Magnetic moments of NaTl2NiF6 (Fm-3m)

The starting structure is that of NaTl2RhF6 (Fm-3m), with Rh replaced by Ni.

Method
VASP relaxed the atoms and the lattice in PBE+U, with PBE PAW potentials (F, Na_pv, Ni_pv, Tl_d), a 520 eV cutoff, Gaussian smearing of 0.05 eV, U = 6.2 eV on Ni d and 5×5×5 k-points along the computed cell's own vectors. r2SCAN was run once at that geometry, with no U, from the same starting spins. The spins are collinear and spin–orbit coupling is left out, so no moment has an orbital part. An atom's moment is the part within a sphere round it, so the atoms' moments needn't add up to the cell's. In a test, such moments on V to Ni lay typically 0.2 to 0.4 μB from measured ordered moments. In a test, a search of spin orders like the one below ended with antiparallel spins for three in four known antiferromagnets, and with parallel ones for seven in eight ferromagnets.

Computing times, on virtual CPUs of a shared Intel Xeon server
Method | k-points | Work | Runs | Total CPU time
PBE+U (VASP) | 5×5×5 | 1 cell of 10 atoms, relaxed | 16 | 8.3 h
r2SCAN (VASP) | 5×5×5 | 1 cell of 10 atoms, fixed geometry | 1 | 13 min
A total includes any relaxation, mostly from another method's geometry, and further runs for band edges, spin states, other properties or references, whose cells and meshes can differ.

In a metal, r2SCAN tends to overstate moments. The PBE+U formation energy is against the pure elements, each relaxed by the same method but with no U on Ni. It includes the fitted corrections of Wang et al. (2021) that the Materials Project uses: −0.462 eV for each F and −2.541 eV for each Ni. In a test on known compounds, such values lay typically 0.05 eV per atom from measured enthalpies, and over 0.18 in one case of ten. It doesn't show whether the crystal is stable against other compounds.

Structure
The crystal is cubic, Fm-3m (No. 225), with a = 8.408 Å. These and the sites are of the conventional cell, and the computed one has 10 atoms.

Element | Site | Position | Spin moment in PBE+U (μB) | Spin moment in r2SCAN (μB)
F | 24e | 0, 0, 0.2365 | 0.11 | 0.12
Na | 4b | 0, 0, 1/2 | 0.00 | 0.00
Ni | 4a | 0, 0, 0 | 1.89 | 1.99
Tl | 8c | 1/4, 1/4, 1/4 | 0.15 | 0.10

Results
Net spin moment of the 10-atom cell: PBE+U gives 2.95 μB, r2SCAN gives 2.99 μB
Formation energy: PBE+U gives −2.242 eV/atom
Volume: PBE+U gives 14.86 Å³ per atom

In PBE+U the state given has parallel spins, and no gap or one of under 0.1 eV. Its spins started with sizes of 3 μB on Ni. The crystal was first relaxed from a start with parallel spins, and two other patterns of signs were then tried at that geometry. The first state is the one given. The nearest other had antiparallel spins that cancel, and lay 15 meV per atom of Ni above it. An order that wasn't tried may lie lower. The relaxation kept the symmetry of the atoms and their starting spins. Any distortions of under 0.02 Å were then averaged out.